Relaxed structures: WCo2Ni

In WCo2Ni, every Co atom was replaced by Cu, Ru or Ir. Each began in the structure of WCo2Ni, and the atoms and the lattice relaxed within its symmetry.

WCo2Ni (I4/mmm), relaxed in vdW-DF2 (VASP):
{"group": "I4/mmm", "cell": {"a": 3.727, "c": 7.212}, "sites": [["Co", "4d", 0, 0.5, 0.25], ["Ni", "2b", 0, 0, 0.5], ["W", "2a", 0, 0, 0]]}

WCo2Ni (I4/mmm), relaxed in LDA (VASP):
{"group": "I4/mmm", "cell": {"a": 3.573, "c": 6.916}, "sites": [["Co", "4d", 0, 0.5, 0.25], ["Ni", "2b", 0, 0, 0.5], ["W", "2a", 0, 0, 0]]}

WCo2Ni (I4/mmm), relaxed in HISS (our DFT code):
{"group": "I4/mmm", "cell": {"a": 3.581, "c": 6.921}, "sites": [["Co", "4d", 0, 0.5, 0.25], ["Ni", "2b", 0, 0, 0.5], ["W", "2a", 0, 0, 0]]}

WCu2Ni (I4/mmm), unstable to distortion according to a learned potential, relaxed in PBEsol (our DFT code):
{"group": "I4/mmm", "cell": {"a": 3.746, "c": 6.913}, "sites": [["Cu", "4d", 0, 0.5, 0.25], ["Ni", "2b", 0, 0, 0.5], ["W", "2a", 0, 0, 0]]}

WCu2Ni (I4/mmm), unstable to distortion according to a learned potential, relaxed in LDA (VASP):
{"group": "I4/mmm", "cell": {"a": 3.729, "c": 6.8}, "sites": [["Cu", "4d", 0, 0.5, 0.25], ["Ni", "2b", 0, 0, 0.5], ["W", "2a", 0, 0, 0]]}

WCu2Ni (I4/mmm), unstable to distortion according to a learned potential, relaxed in HSE06 (our DFT code):
{"group": "I4/mmm", "cell": {"a": 3.788, "c": 6.851}, "sites": [["Cu", "4d", 0, 0.5, 0.25], ["Ni", "2b", 0, 0, 0.5], ["W", "2a", 0, 0, 0]]}

WCu2Ni (I4/mmm), unstable to distortion according to a learned potential, relaxed in HISS (our DFT code):
{"group": "I4/mmm", "cell": {"a": 3.756, "c": 6.881}, "sites": [["Cu", "4d", 0, 0.5, 0.25], ["Ni", "2b", 0, 0, 0.5], ["W", "2a", 0, 0, 0]]}

WRu2Ni (I4/mmm), relaxed in PBEsol (our DFT code):
{"group": "I4/mmm", "cell": {"a": 3.83, "c": 7.229}, "sites": [["Ni", "2b", 0, 0, 0.5], ["Ru", "4d", 0, 0.5, 0.25], ["W", "2a", 0, 0, 0]]}

WRu2Ni (I4/mmm), relaxed in LDA (VASP):
{"group": "I4/mmm", "cell": {"a": 3.805, "c": 7.176}, "sites": [["Ni", "2b", 0, 0, 0.5], ["Ru", "4d", 0, 0.5, 0.25], ["W", "2a", 0, 0, 0]]}

WRu2Ni (I4/mmm), relaxed in HSE06 (our DFT code):
{"group": "I4/mmm", "cell": {"a": 3.877, "c": 7.047}, "sites": [["Ni", "2b", 0, 0, 0.5], ["Ru", "4d", 0, 0.5, 0.25], ["W", "2a", 0, 0, 0]]}

WRu2Ni (I4/mmm), relaxed in HISS (our DFT code):
{"group": "I4/mmm", "cell": {"a": 3.92, "c": 6.828}, "sites": [["Ni", "2b", 0, 0, 0.5], ["Ru", "4d", 0, 0.5, 0.25], ["W", "2a", 0, 0, 0]]}

WIr2Ni (I4/mmm), relaxed in PBEsol (our DFT code):
{"group": "I4/mmm", "cell": {"a": 3.829, "c": 7.397}, "sites": [["Ir", "4d", 0, 0.5, 0.25], ["Ni", "2b", 0, 0, 0.5], ["W", "2a", 0, 0, 0]]}

WIr2Ni (I4/mmm), relaxed in vdW-DF2 (VASP):
{"group": "I4/mmm", "cell": {"a": 3.983, "c": 7.607}, "sites": [["Ir", "4d", 0, 0.5, 0.25], ["Ni", "2b", 0, 0, 0.5], ["W", "2a", 0, 0, 0]]}

WIr2Ni (I4/mmm), relaxed in LDA (VASP):
{"group": "I4/mmm", "cell": {"a": 3.814, "c": 7.361}, "sites": [["Ir", "4d", 0, 0.5, 0.25], ["Ni", "2b", 0, 0, 0.5], ["W", "2a", 0, 0, 0]]}

WIr2Ni (I4/mmm), relaxed in HSE06 (our DFT code):
{"group": "I4/mmm", "cell": {"a": 3.855, "c": 7.302}, "sites": [["Ir", "4d", 0, 0.5, 0.25], ["Ni", "2b", 0, 0, 0.5], ["W", "2a", 0, 0, 0]]}

WIr2Ni (I4/mmm), relaxed in HISS (our DFT code):
{"group": "I4/mmm", "cell": {"a": 3.848, "c": 7.244}, "sites": [["Ir", "4d", 0, 0.5, 0.25], ["Ni", "2b", 0, 0, 0.5], ["W", "2a", 0, 0, 0]]}

WRu2Ni (I4/mmm), held on the lattice of WCo2Ni, spin-polarized, relaxed in r2SCAN (our DFT code):
{"group": "I4/mmm", "cell": {"a": 3.613, "c": 6.993}, "sites": [["Ni", "2b", 0, 0, 0.5], ["Ru", "4d", 0, 0.5, 0.25], ["W", "2a", 0, 0, 0]]}

WRu2Ni (I4/mmm), held on the lattice of WCo2Ni, spin-polarized, relaxed in PBEsol (our DFT code):
{"group": "I4/mmm", "cell": {"a": 3.602, "c": 6.985}, "sites": [["Ni", "2b", 0, 0, 0.5], ["Ru", "4d", 0, 0.5, 0.25], ["W", "2a", 0, 0, 0]]}

WRu2Ni (I4/mmm), held on the lattice of WCo2Ni, spin-polarized, relaxed in LDA (VASP):
{"group": "I4/mmm", "cell": {"a": 3.573, "c": 6.916}, "sites": [["Ni", "2b", 0, 0, 0.5], ["Ru", "4d", 0, 0.5, 0.25], ["W", "2a", 0, 0, 0]]}

WRu2Ni (I4/mmm), held on the lattice of WCo2Ni, spin-polarized, relaxed in HISS (our DFT code) (doubtful):
{"group": "I4/mmm", "cell": {"a": 3.582, "c": 6.918}, "sites": [["Ni", "2b", 0, 0, 0.5], ["Ru", "4d", 0, 0.5, 0.25], ["W", "2a", 0, 0, 0]]}
